Relaxed structures: C2F6Hg2O6S2

Hydrostatic pressure was applied to C2F6Hg2O6S2. The atoms and the lattice relaxed at each pressure.

C2F6Hg2O6S2 (P-1), relaxed in r2SCAN+D3(BJ) (our DFT code):
{"group": "P-1", "cell": {"a": 5.102, "b": 5.189, "c": 9.984, "alpha": 93.36, "beta": 97.24, "gamma": 94.18}, "sites": [["C", "2i", 0.3396, 0.2374, 0.1305], ["F", "2i", 0.175, 0.027, 0.1333], ["F", "2i", 0.2502, 0.3722, 0.0279], ["F", "2i", 0.42, 0.8332, 0.8857], ["Hg", "2i", 0.1692, 0.1341, 0.5837], ["O", "2i", 0.0867, 0.4736, 0.3088], ["O", "2i", 0.4809, 0.3307, 0.7318], ["O", "2i", 0.494, 0.2765, 0.3923], ["S", "2i", 0.3583, 0.4318, 0.2932]]}

C2F6Hg2O6S2 (P-1), relaxed in rVV10 (our DFT code):
{"group": "P-1", "cell": {"a": 5.1, "b": 5.246, "c": 9.941, "alpha": 92.16, "beta": 97.56, "gamma": 93.6}, "sites": [["C", "2i", 0.3337, 0.2393, 0.1265], ["F", "2i", 0.1662, 0.0306, 0.1316], ["F", "2i", 0.2437, 0.3744, 0.0196], ["F", "2i", 0.4218, 0.8348, 0.8878], ["Hg", "2i", 0.1697, 0.1339, 0.5863], ["O", "2i", 0.0757, 0.4763, 0.3053], ["O", "2i", 0.4887, 0.3268, 0.7383], ["O", "2i", 0.4922, 0.2789, 0.3932], ["S", "2i", 0.3521, 0.4351, 0.2903]]}

C2F6Hg2O6S2 (P-1), relaxed in HSE06+D3(BJ) (our DFT code):
{"group": "P-1", "cell": {"a": 5.184, "b": 5.197, "c": 10.367, "alpha": 97.38, "beta": 94.35, "gamma": 94.4}, "sites": [["C", "2i", 0.2432, 0.338, 0.1372], ["F", "2i", 0.0326, 0.177, 0.1368], ["F", "2i", 0.1745, 0.5709, 0.1183], ["F", "2i", 0.3823, 0.2485, 0.0427], ["Hg", "2i", 0.1333, 0.1698, 0.5812], ["O", "2i", 0.2727, 0.4892, 0.3896], ["O", "2i", 0.3326, 0.4761, 0.7227], ["O", "2i", 0.478, 0.0976, 0.3129], ["S", "2i", 0.4316, 0.361, 0.297]]}

C2F6Hg2O6S2 (P-1), relaxed in LDA (CP2K):
{"group": "P-1", "cell": {"a": 4.979, "b": 5.099, "c": 9.693, "alpha": 92.78, "beta": 97.13, "gamma": 92.99}, "sites": [["C", "2i", 0.3362, 0.2397, 0.1255], ["F", "2i", 0.1667, 0.0292, 0.1282], ["F", "2i", 0.2491, 0.3795, 0.0185], ["F", "2i", 0.4157, 0.8368, 0.888], ["Hg", "2i", 0.1728, 0.1347, 0.5845], ["O", "2i", 0.0664, 0.4771, 0.3049], ["O", "2i", 0.489, 0.2751, 0.3944], ["O", "2i", 0.4914, 0.3226, 0.736], ["S", "2i", 0.348, 0.435, 0.2906]]}

C2F6Hg2O6S2 (P-1), at 1.5 GPa, relaxed in r2SCAN+D3(BJ) (our DFT code):
{"group": "P-1", "cell": {"a": 4.931, "b": 5.202, "c": 9.47, "alpha": 91.07, "beta": 98.12, "gamma": 93.97}, "sites": [["C", "2i", 0.3323, 0.2378, 0.1223], ["F", "2i", 0.1627, 0.0302, 0.1321], ["F", "2i", 0.2383, 0.3662, 0.0083], ["F", "2i", 0.4181, 0.8347, 0.89], ["Hg", "2i", 0.1652, 0.1337, 0.5903], ["O", "2i", 0.0696, 0.4741, 0.3014], ["O", "2i", 0.489, 0.3264, 0.7456], ["O", "2i", 0.4986, 0.2845, 0.3956], ["S", "2i", 0.3519, 0.4364, 0.2869]]}

C2F6Hg2O6S2 (P-1), at 1.5 GPa, relaxed in rVV10 (our DFT code):
{"group": "P-1", "cell": {"a": 4.941, "b": 5.275, "c": 9.469, "alpha": 90.22, "beta": 98.25, "gamma": 93.32}, "sites": [["C", "2i", 0.3281, 0.2393, 0.1201], ["F", "2i", 0.1568, 0.0334, 0.1321], ["F", "2i", 0.2325, 0.368, 0.0031], ["F", "2i", 0.4187, 0.8359, 0.8914], ["Hg", "2i", 0.1642, 0.1348, 0.5921], ["O", "2i", 0.0615, 0.475, 0.3009], ["O", "2i", 0.496, 0.3245, 0.7499], ["O", "2i", 0.4995, 0.2853, 0.3971], ["S", "2i", 0.348, 0.4382, 0.2858]]}

C2F6Hg2O6S2 (P-1), at 1.5 GPa, relaxed in HSE06+D3(BJ) (our DFT code):
{"group": "P-1", "cell": {"a": 5.005, "b": 5.194, "c": 9.666, "alpha": 91.8, "beta": 98.25, "gamma": 94.28}, "sites": [["C", "2i", 0.3327, 0.2404, 0.1247], ["F", "2i", 0.167, 0.0323, 0.1325], ["F", "2i", 0.2388, 0.3696, 0.0156], ["F", "2i", 0.4236, 0.8296, 0.8891], ["Hg", "2i", 0.1664, 0.1329, 0.5891], ["O", "2i", 0.0794, 0.4784, 0.3018], ["O", "2i", 0.4834, 0.3282, 0.7409], ["O", "2i", 0.4943, 0.2832, 0.3926], ["S", "2i", 0.3547, 0.4366, 0.2876]]}

C2F6Hg2O6S2 (P-1), at 1.5 GPa, relaxed in LDA (CP2K):
{"group": "P-1", "cell": {"a": 4.842, "b": 5.093, "c": 9.319, "alpha": 90.9, "beta": 97.5, "gamma": 93.22}, "sites": [["C", "2i", 0.3301, 0.2366, 0.1205], ["F", "2i", 0.156, 0.0269, 0.1297], ["F", "2i", 0.2392, 0.3707, 0.0044], ["F", "2i", 0.4143, 0.8404, 0.8904], ["Hg", "2i", 0.1675, 0.1344, 0.5909], ["O", "2i", 0.054, 0.4753, 0.3003], ["O", "2i", 0.4934, 0.2797, 0.3972], ["O", "2i", 0.4957, 0.3203, 0.7477], ["S", "2i", 0.3442, 0.4368, 0.2861]]}

C2F6Hg2O6S2 (P-1), at 3 GPa, relaxed in r2SCAN+D3(BJ) (our DFT code):
{"group": "P-1", "cell": {"a": 4.826, "b": 5.199, "c": 9.214, "alpha": 89.95, "beta": 81.54, "gamma": 86.24}, "sites": [["C", "2i", 0.328, 0.7621, 0.8806], ["F", "2i", 0.1556, 0.9687, 0.8673], ["F", "2i", 0.2307, 0.6356, 0.9999], ["F", "2i", 0.4166, 0.1643, 0.1084], ["Hg", "2i", 0.1615, 0.8658, 0.4062], ["O", "2i", 0.0587, 0.5282, 0.7002], ["O", "2i", 0.496, 0.6761, 0.2485], ["O", "2i", 0.4976, 0.2872, 0.3984], ["S", "2i", 0.348, 0.5622, 0.7149]]}

C2F6Hg2O6S2 (P-1), at 3 GPa, relaxed in rVV10 (our DFT code):
{"group": "P-1", "cell": {"a": 4.843, "b": 5.275, "c": 9.23, "alpha": 89.24, "beta": 81.41, "gamma": 86.84}, "sites": [["C", "2i", 0.3244, 0.7608, 0.8823], ["F", "2i", 0.1505, 0.9659, 0.8672], ["F", "2i", 0.2254, 0.6338, 0.0043], ["F", "2i", 0.4169, 0.1633, 0.1073], ["Hg", "2i", 0.1601, 0.8644, 0.4046], ["O", "2i", 0.052, 0.5287, 0.6998], ["O", "2i", 0.4956, 0.2875, 0.3999], ["O", "2i", 0.4969, 0.3225, 0.7551], ["S", "2i", 0.345, 0.5612, 0.7154]]}

C2F6Hg2O6S2 (P-1), at 3 GPa, relaxed in HSE06+D3(BJ) (our DFT code):
{"group": "P-1", "cell": {"a": 4.883, "b": 5.197, "c": 9.349, "alpha": 90.54, "beta": 98.55, "gamma": 94.07}, "sites": [["C", "2i", 0.3288, 0.2397, 0.1208], ["F", "2i", 0.1601, 0.0331, 0.133], ["F", "2i", 0.2314, 0.3656, 0.0052], ["F", "2i", 0.4209, 0.8312, 0.8913], ["Hg", "2i", 0.164, 0.133, 0.5926], ["O", "2i", 0.0675, 0.4757, 0.2995], ["O", "2i", 0.4903, 0.3256, 0.7483], ["O", "2i", 0.4991, 0.2873, 0.3956], ["S", "2i", 0.3507, 0.4382, 0.2852]]}

C2F6Hg2O6S2 (P-1), at 3 GPa, relaxed in LDA (CP2K):
{"group": "P-1", "cell": {"a": 4.754, "b": 5.098, "c": 9.087, "alpha": 89.78, "beta": 82.14, "gamma": 86.81}, "sites": [["C", "2i", 0.3259, 0.7628, 0.8821], ["F", "2i", 0.1492, 0.9717, 0.8694], ["F", "2i", 0.2312, 0.6307, 0.0032], ["F", "2i", 0.4135, 0.1602, 0.108], ["Hg", "2i", 0.1634, 0.8649, 0.4057], ["O", "2i", 0.0455, 0.5274, 0.7004], ["O", "2i", 0.4985, 0.7175, 0.6002], ["O", "2i", 0.4987, 0.3181, 0.7534], ["S", "2i", 0.3416, 0.5621, 0.7153]]}

C2F6Hg2O6S2 (P-1), at 6 GPa, relaxed in r2SCAN+D3(BJ) (our DFT code):
{"group": "P-1", "cell": {"a": 4.693, "b": 5.188, "c": 8.888, "alpha": 88.7, "beta": 81.1, "gamma": 86.65}, "sites": [["C", "2i", 0.3232, 0.7624, 0.8834], ["F", "2i", 0.1478, 0.9682, 0.8663], ["F", "2i", 0.2205, 0.6369, 0.0092], ["F", "2i", 0.4136, 0.163, 0.1065], ["Hg", "2i", 0.1542, 0.8634, 0.4019], ["O", "2i", 0.0453, 0.5335, 0.6999], ["O", "2i", 0.4909, 0.2885, 0.4033], ["O", "2i", 0.4934, 0.3217, 0.7576], ["S", "2i", 0.3438, 0.5622, 0.7155]]}

C2F6Hg2O6S2 (P-1), at 6 GPa, relaxed in HSE06+D3(BJ) (our DFT code):
{"group": "P-1", "cell": {"a": 4.728, "b": 5.189, "c": 8.969, "alpha": 89.28, "beta": 81.15, "gamma": 86.52}, "sites": [["C", "2i", 0.324, 0.7608, 0.8825], ["F", "2i", 0.1518, 0.9659, 0.8661], ["F", "2i", 0.2216, 0.6368, 0.0055], ["F", "2i", 0.4168, 0.1666, 0.1068], ["Hg", "2i", 0.1585, 0.8651, 0.4031], ["O", "2i", 0.0514, 0.5296, 0.7001], ["O", "2i", 0.4941, 0.2899, 0.4009], ["O", "2i", 0.4974, 0.3229, 0.755], ["S", "2i", 0.3451, 0.561, 0.7156]]}

C2F6Hg2O6S2 (P-1), at 6 GPa, relaxed in LDA (CP2K):
{"group": "P-1", "cell": {"a": 4.639, "b": 5.085, "c": 8.806, "alpha": 88.53, "beta": 81.81, "gamma": 86.85}, "sites": [["C", "2i", 0.3208, 0.763, 0.8845], ["F", "2i", 0.1407, 0.9719, 0.8679], ["F", "2i", 0.2209, 0.6315, 0.011], ["F", "2i", 0.4123, 0.1599, 0.1057], ["Hg", "2i", 0.1564, 0.8636, 0.4011], ["O", "2i", 0.0348, 0.5332, 0.6997], ["O", "2i", 0.4903, 0.3156, 0.7595], ["O", "2i", 0.4945, 0.2839, 0.4038], ["S", "2i", 0.3386, 0.5622, 0.7159]]}
